K4NiAu6Pb2 (R-3m)

The starting structure is that of Rb4Au7Sn2 (R-3m), with the Au on one of its sites replaced by Ni, Sn replaced by Pb, and Rb replaced by K.

VASP relaxed the atoms and the lattice in PBE, with PBE PAW potentials (K_sv, Ni_pv, Au, Pb_d), a 520 eV cutoff, Gaussian smearing of 0.1 eV and 5×5×5 k-points along the computed cell's own vectors. The spins are collinear and spin–orbit coupling is left out, so no moment has an orbital part. An atom's moment is the part within a sphere round it, so the atoms' moments needn't add up to the cell's.

Computing times, on virtual CPUs of a shared server
Method | k-points | Work | Runs | Total CPU time
PBE (VASP) | 5×5×5 | 1 cell of 13 atoms, relaxed | 6 | 17 h
A total includes any relaxation, mostly from another method's geometry, and further runs for band edges, spin states, other properties or references, whose cells and meshes can differ.

The PBE formation energy is against the pure elements, each relaxed by the same method, and has no fitted corrections. In a test on known compounds, such values lay typically 0.05 eV per atom from measured enthalpies, and over 0.18 in one case of ten. It doesn't show whether the crystal is stable against other compounds.

Property | Method and value
Net spin moment of the 13-atom cell | PBE gives 0.00 μB
Formation energy | PBE gives −0.210 eV/atom
Volume | PBE gives 31.19 Å³ per atom

In PBE the state given has no atom with a moment of 0.1 μB or more, and no gap or one of under 0.1 eV. Its spins started with sizes of 1.5 μB on Ni. The crystal was first relaxed from a start with parallel spins, and two other patterns of signs were then tried at that geometry. Both ended with much the same moments as the first. An order that wasn't tried may lie lower. The relaxation kept the symmetry of the atoms and their starting spins. Any distortions of under 0.02 Å were then averaged out.

The crystal is trigonal (R-3m). Its 13-atom cell in POSCAR format:
K4NiAu6Pb2
1.0
-7.0175 0 0
3.5088 -6.0774 0
3.5088 2.0258 9.5064
K Ni Au Pb
4 1 6 2
Direct
0.3723 0.6862 0.0585
0.6277 0.3138 0.9415
0.3616 0.1808 0.5424
0.6384 0.8192 0.4576
0 0 0
0.007 0.8044 0.2097
0.007 0.2026 0.2097
0.4053 0.2026 0.2097
0.5947 0.7974 0.7903
0.993 0.1956 0.7903
0.993 0.7974 0.7903
0.8919 0.446 0.3378
0.1081 0.554 0.6622

Spin moments in μB, in the same order of atoms:
PBE: 0.00 0.00 0.00 0.00 0.00 0.00 0.00 0.00 0.00 0.00 0.00 0.00 0.00